Relaxed structures: Cs2InCrI6

Films of Cs2InCrI6 with (110) faces were cut to different thicknesses. Each has the bulk's composition, and bare surfaces. The in-plane lattice was held at the bulk's, and all atoms relaxed.

The (110) surface of Cs2InCrI6 (Fm-3m), 8.3 Å film, spin-polarized, not the ground state, relaxed in HSE06:
20
Lattice="8.5489 0 0 0 12.09 0 0 0 21.0029" pbc="T T F"
I 2.295 0 6.73
I 6.254 0 6.73
In 4.274 6.045 8.159
Cr 4.274 0 8.55
Cs 0 2.571 8.626
I 4.274 2.757 8.576
I 4.274 9.333 8.576
Cs 0 9.519 8.626
I 1.919 6.045 10.291
I 6.63 6.045 10.291
I 2.356 0 10.712
I 6.193 0 10.712
I 0 3.288 12.427
Cs 4.274 3.474 12.377
Cs 4.274 8.616 12.377
I 0 8.802 12.427
Cr 0 6.045 12.453
In 0 0 12.844
I 1.979 6.045 14.273
I 6.57 6.045 14.273

The (110) surface of Cs2InCrI6 (Fm-3m), 8.3 Å film, spin-polarized, not the ground state, relaxed in PBEsol:
20
Lattice="8.3155 0 0 0 11.7599 0 0 0 21.0029" pbc="T T F"
I 2.194 0 6.785
I 6.122 0 6.785
In 4.158 5.88 8.214
Cr 4.158 0 8.564
I 4.158 2.71 8.59
I 4.158 9.05 8.59
Cs 0 2.526 8.683
Cs 0 9.234 8.683
I 1.871 5.88 10.311
I 6.445 5.88 10.311
I 2.287 0 10.692
I 6.028 0 10.692
Cs 4.158 3.354 12.32
Cs 4.158 8.406 12.32
I 0 3.17 12.413
Cr 0 5.88 12.439
I 0 8.59 12.413
In 0 0 12.789
I 1.964 5.88 14.218
I 6.351 5.88 14.218

The (110) surface of Cs2InCrI6 (Fm-3m), 8.3 Å film, spin-polarized, not the ground state, relaxed in r2SCAN:
20
Lattice="8.486 0 0 0 12.001 0 0 0 21.0029" pbc="T T F"
I 2.251 0 6.709
I 6.235 0 6.709
In 4.243 6 8.159
Cr 4.243 0 8.519
Cs 0 2.595 8.627
I 4.243 2.756 8.568
I 4.243 9.245 8.568
Cs 0 9.406 8.627
I 1.93 6 10.292
I 6.556 6 10.292
I 2.313 0 10.711
I 6.173 0 10.711
I 0 3.245 12.435
Cs 4.243 3.406 12.376
Cs 4.243 8.595 12.376
I 0 8.756 12.435
Cr 0 6 12.484
In 0 0 12.844
I 1.992 6 14.294
I 6.494 6 14.294

The (110) surface of Cs2InCrI6 (Fm-3m), 12.5 Å film, spin-polarized, not the ground state, relaxed in HSE06:
30
Lattice="8.5489 0 0 0 12.09 0 0 0 25.1589" pbc="T T F"
I 2.297 0 6.444
I 6.252 0 6.444
Cr 4.274 0 8.274
Cs 0 2.504 8.442
I 4.274 2.786 8.371
In 4.274 6.045 8.402
I 4.274 9.304 8.371
Cs 0 9.586 8.442
I 2.358 0 10.353
I 6.191 0 10.353
I 1.948 6.045 10.588
I 6.6 6.045 10.588
In 0 0 12.579
Cs 4.274 2.933 12.579
I 0 3.298 12.579
Cr 0 6.045 12.579
I 0 8.792 12.579
Cs 4.274 9.157 12.579
I 1.948 6.045 14.571
I 6.6 6.045 14.571
I 2.358 0 14.806
I 6.191 0 14.806
Cs 0 2.504 16.717
Cs 0 9.586 16.717
I 4.274 2.786 16.788
In 4.274 6.045 16.757
I 4.274 9.304 16.788
Cr 4.274 0 16.884
I 2.297 0 18.715
I 6.252 0 18.715

The (110) surface of Cs2InCrI6 (Fm-3m), 12.5 Å film, spin-polarized, not the ground state, relaxed in PBEsol:
30
Lattice="8.3155 0 0 0 11.7599 0 0 0 25.1589" pbc="T T F"
I 2.192 0 6.594
I 6.124 0 6.594
Cr 4.158 0 8.378
I 4.158 2.73 8.501
In 4.158 5.88 8.462
I 4.158 9.03 8.501
Cs 0 2.476 8.595
Cs 0 9.284 8.595
I 2.29 0 10.442
I 6.026 0 10.442
I 1.918 5.88 10.62
I 6.397 5.88 10.62
In 0 0 12.579
Cs 4.158 2.886 12.579
I 0 3.173 12.579
Cr 0 5.88 12.579
I 0 8.587 12.579
Cs 4.158 8.874 12.579
I 1.918 5.88 14.539
I 6.397 5.88 14.539
I 2.29 0 14.717
I 6.026 0 14.717
Cs 0 2.476 16.564
Cs 0 9.284 16.564
I 4.158 2.73 16.658
In 4.158 5.88 16.697
I 4.158 9.03 16.658
Cr 4.158 0 16.781
I 2.192 0 18.565
I 6.124 0 18.565

The (110) surface of Cs2InCrI6 (Fm-3m), 12.5 Å film, spin-polarized, not the ground state, relaxed in r2SCAN:
30
Lattice="8.486 0 0 0 12.001 0 0 0 25.1589" pbc="T T F"
I 2.252 0 6.468
I 6.234 0 6.468
Cr 4.243 0 8.291
I 4.243 2.788 8.418
In 4.243 6 8.389
I 4.243 9.213 8.418
Cs 0 2.542 8.494
Cs 0 9.459 8.494
I 2.323 0 10.391
I 6.163 0 10.391
I 1.965 6 10.575
I 6.521 6 10.575
In 0 0 12.579
Cs 4.243 2.932 12.579
I 0 3.243 12.579
Cr 0 6 12.579
I 0 8.758 12.579
Cs 4.243 9.069 12.579
I 1.965 6 14.584
I 6.521 6 14.584
I 2.323 0 14.768
I 6.163 0 14.768
Cs 0 2.542 16.665
I 4.243 2.788 16.741
I 4.243 9.213 16.741
Cs 0 9.459 16.665
In 4.243 6 16.77
Cr 4.243 0 16.868
I 2.252 0 18.69
I 6.234 0 18.69

The (110) surface of Cs2InCrI6 (Fm-3m), 16.6 Å film, spin-polarized, not the ground state, relaxed in HSE06:
40
Lattice="8.5489 0 0 0 12.09 0 0 0 29.315" pbc="T T F"
I 2.301 0 6.506
I 6.248 0 6.506
In 4.274 6.045 8.174
Cr 4.274 0 8.338
I 4.274 2.772 8.43
I 4.274 9.318 8.43
Cs 0 2.534 8.461
Cs 0 9.556 8.461
I 1.933 6.045 10.332
I 6.616 6.045 10.332
I 2.349 0 10.435
I 6.199 0 10.435
I 0 3.292 12.408
Cr 0 6.045 12.358
I 0 8.797 12.408
Cs 4.274 3.01 12.486
Cs 4.274 9.08 12.486
In 0 0 12.661
I 1.969 6.045 14.28
I 6.58 6.045 14.28
I 2.306 0 15.035
I 6.243 0 15.035
In 4.274 6.045 16.654
Cs 0 3.035 16.829
Cs 0 9.055 16.829
I 4.274 2.753 16.907
I 4.274 9.337 16.907
Cr 4.274 0 16.957
I 1.925 6.045 18.88
I 6.624 6.045 18.88
I 2.341 0 18.983
I 6.208 0 18.983
I 0 3.273 20.885
Cs 4.274 3.511 20.854
Cs 4.274 8.579 20.854
I 0 8.817 20.885
Cr 0 6.045 20.977
In 0 0 21.141
I 1.973 6.045 22.809
I 6.576 6.045 22.809

The (110) surface of Cs2InCrI6 (Fm-3m), 16.6 Å film, spin-polarized, not the ground state, relaxed in PBEsol:
40
Lattice="8.3155 0 0 0 11.7599 0 0 0 29.315" pbc="T T F"
I 2.197 0 6.702
I 6.119 0 6.702
In 4.158 5.88 8.307
Cr 4.158 0 8.487
I 4.158 2.72 8.606
I 4.158 9.04 8.606
Cs 0 2.502 8.663
Cs 0 9.258 8.663
I 1.905 5.88 10.455
I 6.411 5.88 10.455
I 2.283 0 10.566
I 6.033 0 10.566
Cr 0 5.88 12.439
I 0 3.169 12.515
I 0 8.591 12.515
Cs 4.158 2.932 12.58
Cs 4.158 8.828 12.58
In 0 0 12.701
I 1.941 5.88 14.339
I 6.375 5.88 14.339
I 2.217 0 14.976
I 6.098 0 14.976
In 4.158 5.88 16.614
Cs 0 2.948 16.736
Cs 0 8.812 16.736
I 4.158 2.711 16.8
I 4.158 9.049 16.8
Cr 4.158 0 16.876
I 1.875 5.88 18.749
I 6.441 5.88 18.749
I 2.253 0 18.86
I 6.063 0 18.86
I 0 3.16 20.709
Cs 4.158 3.378 20.652
Cs 4.158 8.382 20.652
I 0 8.6 20.709
Cr 0 5.88 20.828
In 0 0 21.008
I 1.961 5.88 22.613
I 6.355 5.88 22.613

The (110) surface of Cs2InCrI6 (Fm-3m), 16.6 Å film, spin-polarized, not the ground state, relaxed in r2SCAN:
40
Lattice="8.486 0 0 0 12.001 0 0 0 29.315" pbc="T T F"
I 2.255 0 6.529
I 6.23 0 6.529
In 4.243 6 8.202
Cr 4.243 0 8.349
Cs 0 2.568 8.517
I 4.243 2.772 8.472
I 4.243 9.229 8.472
Cs 0 9.433 8.517
I 1.953 6 10.375
I 6.533 6 10.375
I 2.317 0 10.474
I 6.169 0 10.474
Cr 0 6 12.411
Cs 4.243 2.992 12.535
I 0 3.237 12.471
I 0 8.764 12.471
Cs 4.243 9.009 12.535
In 0 0 12.642
I 1.977 6 14.344
I 6.509 6 14.344
I 2.266 0 14.971
I 6.22 0 14.971
In 4.243 6 16.673
I 4.243 2.764 16.844
Cs 0 3.009 16.78
Cs 0 8.992 16.78
I 4.243 9.237 16.844
Cr 4.243 0 16.904
I 1.926 6 18.841
I 6.56 6 18.841
I 2.29 0 18.94
I 6.196 0 18.94
I 0 3.229 20.843
Cs 4.243 3.432 20.798
Cs 4.243 8.569 20.798
I 0 8.772 20.843
Cr 0 6 20.966
In 0 0 21.113
I 1.988 6 22.786
I 6.498 6 22.786
